HfZrSi2C4 (P3m1)

HfZrSi2C4 was built from HfTaSi2C4 (P3m1; itself made from SiC by substitution) by replacing Ta by Zr.

Structure relaxed by r2SCAN in the program VASP. Also run on that structure: the hybrid HSE06 (VASP). Relaxed separately: PBEsol (VASP).

Computing times, on virtual CPUs of a shared Intel Xeon server
Method | k-points | One run
r2SCAN (VASP) | 13×13×4 | 4.1 min on 1 CPU
PBEsol (VASP) | 13×13×4 | 88 s on 1 CPU
r2SCAN-L (VASP) | 13×13×4 | 4.7 min on 1 CPU
HSE06 (VASP) | 12×12×4 | 23 min on 16 CPUs
RPA@r2SCAN (VASP) | n/a | 59 min on 16 CPUs
HSE06+BSE (VASP) | 10×10×3 | 25 min on 16 CPUs
One run is the wall time to compute the 8-atom cell from scratch, at fixed geometry with those k-points, plus any analysis of its bands, orbitals and charges, which differs between methods. HSE06 (VASP) takes its exact exchange from every second k-point along each axis. The time of a method with +BSE in its name includes its semilocal bands and screening, but not the run whose gap it borrows. The RPA's time for a cell covers about twenty starts of its program, on the primitive cell and several k-meshes, which count as one run.

The formation energy's elemental references include diamond-cubic C. Optical values are for the mean permittivity over polarisations, from direct transitions, broadened by 0.1 eV or more, and lack excitons, local fields and phonons. They have a k-mesh of their own (20×20×6), which can leave them a few per cent off. For HSE06 they come from the transitions of r2SCAN, all moved by the difference between the direct gaps, which can jump by a few tenths of an eV where that gap changes its k-point or its bands. The onset of absorption is not the band gap. In tests on known crystals, it was typically 23% too low in PBEsol and 8% too low in r2SCAN, but 9% too high with the hybrid HSE06.

Property | Method and value
Band gap (eV) | r2SCAN gives 1.09, HSE06 gives 1.47, PBEsol gives 0.74
Formation energy (eV/atom) | r2SCAN gives −0.207, PBEsol gives −0.066
Volume per atom (Å³) | r2SCAN gives 13.22, PBEsol gives 13.06
Onset of strong absorption (10 per μm), in eV | r2SCAN gives 1.25, HSE06 gives 1.56, PBEsol gives 0.94
Reflectance at 589 nm (%) | r2SCAN gives 26.8, HSE06 gives 36.1, PBEsol gives 31.7
Refractive index at 589 nm | r2SCAN gives 2.79, HSE06 gives 3.37, PBEsol gives 3.41

In r2SCAN the gap is indirect; the valence edge is mainly C p; the conduction edge is mainly Zr d and Hf d.

At 0 K, the machine-learned potential PET-OMat-S finds no imaginary vibration in a supercell of 32 atoms. The RPA's numerical error is about 5 meV per atom in a crystal with a clear gap and 15 in one without, or at times three times that, so it doesn't resolve smaller differences. In RPA@r2SCAN (VASP), at the r2SCAN geometry, this crystal's formation energy from the elements is −0.119 eV/atom.

The crystal is trigonal (P3m1). Its primitive cell in POSCAR format:
HfZrSi2C4
1.0
3.327 0 0
-1.6635 2.8813 0
0 0 11.0286
C Si Hf Zr
4 2 1 1
Direct
0.6667 0.3333 0.7804
0.3333 0.6667 0.2232
0 0 0.5004
0 0 0
0.6667 0.3333 0.9478
0 0 0.1738
0.3333 0.6667 0.4251
0 0 0.7014

Hf has 4 C at 2.09 to 2.23 Å; Zr has 4 C at 2.11 to 2.22 Å; Si has 4 C at 1.85 to 2.01 Å.